Relaxed structures: SrMo2Si2C

Shear strain was applied to SrMo2Si2C between [100] and [001]. The strain is the decrease of the right angle between them, in hundredths of a radian. Indices refer to the conventional cell of the ordered crystal (P4/mmm). Only the atoms relaxed in the strained cells.

SrMo2Si2C (P4/mmm), relaxed in BLYP (VASP):
{"group": "P4/mmm", "cell": {"a": 4.28, "c": 5.717}, "sites": [["C", "1b", 0, 0, 0.5], ["Mo", "2e", 0, 0.5, 0.5], ["Si", "2h", 0.5, 0.5, 0.2239], ["Sr", "1a", 0, 0, 0]]}

SrMo2Si2C (P4/mmm), +1.2% shear strain between [100] and [001], relaxed in r2SCAN (our DFT code):
{"group": "P2/m", "cell": {"a": 4.213, "b": 4.213, "c": 5.594, "beta": 90.69}, "sites": [["C", "1c", 0, 0, 0.5], ["Mo", "1f", 0, 0.5, 0.5], ["Mo", "1g", 0.5, 0, 0.5], ["Si", "2n", 0.4986, 0.5, 0.2254], ["Sr", "1a", 0, 0, 0]]}

SrMo2Si2C (P4/mmm), +1.2% shear strain between [100] and [001], relaxed in PBEsol (our DFT code):
{"group": "P2/m", "cell": {"a": 4.184, "b": 4.184, "c": 5.545, "beta": 90.69}, "sites": [["C", "1c", 0, 0, 0.5], ["Mo", "1f", 0, 0.5, 0.5], ["Mo", "1g", 0.5, 0, 0.5], ["Si", "2n", 0.4984, 0.5, 0.2245], ["Sr", "1a", 0, 0, 0]]}

SrMo2Si2C (P4/mmm), +1.2% shear strain between [100] and [001], relaxed in HSE06 (our DFT code):
{"group": "P2/m", "cell": {"a": 4.192, "b": 4.192, "c": 5.569, "beta": 90.69}, "sites": [["C", "1c", 0, 0, 0.5], ["Mo", "1f", 0, 0.5, 0.5], ["Mo", "1g", 0.5, 0, 0.5], ["Si", "2n", 0.4986, 0.5, 0.2263], ["Sr", "1a", 0, 0, 0]]}

SrMo2Si2C (P4/mmm), +2.4% shear strain between [100] and [001], relaxed in r2SCAN (our DFT code):
{"group": "P2/m", "cell": {"a": 4.213, "b": 4.213, "c": 5.594, "beta": 91.38}, "sites": [["C", "1c", 0, 0, 0.5], ["Mo", "1f", 0, 0.5, 0.5], ["Mo", "1g", 0.5, 0, 0.5], ["Si", "2n", 0.4972, 0.5, 0.2254], ["Sr", "1a", 0, 0, 0]]}

SrMo2Si2C (P4/mmm), +2.4% shear strain between [100] and [001], relaxed in PBEsol (our DFT code):
{"group": "P2/m", "cell": {"a": 4.184, "b": 4.184, "c": 5.545, "beta": 91.38}, "sites": [["C", "1c", 0, 0, 0.5], ["Mo", "1f", 0, 0.5, 0.5], ["Mo", "1g", 0.5, 0, 0.5], ["Si", "2n", 0.4969, 0.5, 0.2245], ["Sr", "1a", 0, 0, 0]]}

SrMo2Si2C (P4/mmm), +2.4% shear strain between [100] and [001], relaxed in HSE06 (our DFT code):
{"group": "P2/m", "cell": {"a": 4.192, "b": 4.192, "c": 5.569, "beta": 91.38}, "sites": [["C", "1c", 0, 0, 0.5], ["Mo", "1f", 0, 0.5, 0.5], ["Mo", "1g", 0.5, 0, 0.5], ["Si", "2n", 0.4972, 0.5, 0.2263], ["Sr", "1a", 0, 0, 0]]}

SrMo2Si2C (P4/mmm), +3.6% shear strain between [100] and [001], relaxed in r2SCAN (our DFT code):
{"group": "P2/m", "cell": {"a": 4.213, "b": 4.213, "c": 5.595, "beta": 92.06}, "sites": [["C", "1c", 0, 0, 0.5], ["Mo", "1f", 0, 0.5, 0.5], ["Mo", "1g", 0.5, 0, 0.5], ["Si", "2n", 0.4958, 0.5, 0.2253], ["Sr", "1a", 0, 0, 0]]}

SrMo2Si2C (P4/mmm), +3.6% shear strain between [100] and [001], relaxed in PBEsol (our DFT code):
{"group": "P2/m", "cell": {"a": 4.184, "b": 4.184, "c": 5.545, "beta": 92.06}, "sites": [["C", "1c", 0, 0, 0.5], ["Mo", "1f", 0, 0.5, 0.5], ["Mo", "1g", 0.5, 0, 0.5], ["Si", "2n", 0.4953, 0.5, 0.2244], ["Sr", "1a", 0, 0, 0]]}

SrMo2Si2C (P4/mmm), +3.6% shear strain between [100] and [001], relaxed in BLYP (VASP):
{"group": "P2/m", "cell": {"a": 4.28, "b": 4.28, "c": 5.717, "beta": 92.06}, "sites": [["C", "1c", 0, 0, 0.5], ["Mo", "1f", 0, 0.5, 0.5], ["Mo", "1g", 0.5, 0, 0.5], ["Si", "2n", 0.496, 0.5, 0.2238], ["Sr", "1a", 0, 0, 0]]}

SrMo2Si2C (P4/mmm), +3.6% shear strain between [100] and [001], relaxed in HSE06 (our DFT code):
{"group": "P2/m", "cell": {"a": 4.192, "b": 4.192, "c": 5.57, "beta": 92.06}, "sites": [["C", "1c", 0, 0, 0.5], ["Mo", "1f", 0, 0.5, 0.5], ["Mo", "1g", 0.5, 0, 0.5], ["Si", "2n", 0.4957, 0.5, 0.2263], ["Sr", "1a", 0, 0, 0]]}
